Crystal record: Sr3Al3Si2NbO14 (P321)

The starting structure is a calculated one from the Materials Cloud three-dimensional crystals database, as copied in the data set Massive Atomic Diversity.

VASP relaxed the cell in r2SCAN, with PBE PAW potentials (O, Al, Si, Sr_sv, Nb_sv), a 520 eV cutoff, Gaussian smearing of 0.02 eV. That geometry also served for the hybrid HSE06 (VASP). A copy was also relaxed with PBEsol (VASP) and the machine-learned potential CHGNet 0.3.0+D3(BJ).

Computing times, on virtual CPUs of a shared Intel Xeon server
Method | k-points | One run
r2SCAN (VASP) | 3×3×4 | 4.1 min on 2 CPUs
PBEsol (VASP) | 3×3×4 | 3.4 min on 1 CPU
TASK (VASP) | 3×3×4 | 6.1 min on 1 CPU
DD-r2SCANH (VASP) | 2×2×2 | 5.3 min on 8 CPUs
HSE06 (VASP) | 2×2×3 | 5.8 min on 12 CPUs
HSE06+BSE (VASP) | 3×3×4 | 15 min on 16 CPUs
CHGNet 0.3.0+D3(BJ) | n/a | under 1 s on 1 CPU
One run is the wall time to compute the 23-atom cell from scratch, at fixed geometry with those k-points, plus any analysis of its bands, orbitals and charges, which differs between methods. One run of DD-r2SCANH (VASP) leaves out the run for its permittivity. Semilocal runs correct the energies, forces and stresses of HSE06 (VASP) for a coarse k-mesh, and a single run's time leaves them out. The time of a method with +BSE in its name includes its semilocal bands and screening, but not the run whose gap it borrows.

The HSE06 k-mesh is coarse, which can put its gap about 0.05 eV off.

Band gap (eV): r2SCAN gives 4.51, HSE06 gives 5.65, PBEsol gives 4.02
Formation energy (eV/atom): r2SCAN gives −3.331, PBEsol gives −3.113
Volume per atom (Å³): r2SCAN gives 12.80, PBEsol gives 12.68, CHGNet 0.3.0+D3(BJ) gives 12.86
Mean static permittivity: PBEsol gives 12.5
Bulk modulus (GPa): r2SCAN gives 107, PBEsol gives 102, CHGNet 0.3.0+D3(BJ) gives 95
Long-wavelength refractive index: PBEsol gives 1.83

In r2SCAN the gap is nearly direct; the valence edge is mainly O p; the conduction edge is mainly Nb d. The hybrid DD-r2SCANH in the program VASP disagrees on the band gap, giving 7.25 eV. mBJ in the program VASP has no result, as it failed a test of convergence. Excitons were added by the Bethe-Salpeter equation (HSE06+BSE, in VASP), on r2SCAN bands moved rigidly to the gap of HSE06. In tests, such excitons' binding energies lay 10 to 90% above those of published calculations. The ions are held still. In a polar crystal their screening weakens the real binding, at times severalfold if it is well under 1 eV. The equation's k-mesh and limited bands can put its refractive index 5% off, or 10% near the absorption edge. HSE06's gap is often 1 to 3 eV too narrow in a wide-gap crystal, and about 1 eV in a thin film, which puts the excitons too low by as much, and an index up to 15% too high. In HSE06+BSE, the lowest direct exciton's binding energy is 2.04 eV, the lowest bright exciton's energy is 3.67 eV and the mean refractive index at 589 nm is 1.81. The binding energy counts from the smallest direct gap, and that exciton is dark or weak.

At 0 K, PBEsol finds no imaginary vibration at the zone centre.

Trigonal, P321 (No. 150), with a = 8.233 Å, c = 5.014 Å
O 2d (2/3, 1/3, 0.210), 6g (0.2228, 0.1025, 0.237), 6g (0.3060, 0.4709, 0.342)
Al 3f (0, 0.7423, 1/2)
Si 2d (1/3, 2/3, 0.471)
Sr 3e (0, 0.4262, 0)
Nb 1a (0, 0, 0)

Sr has 8 O at 2.52 to 2.91 Å; Nb has 6 O at 1.98 Å; Al has 4 O at 1.76 to 1.78 Å.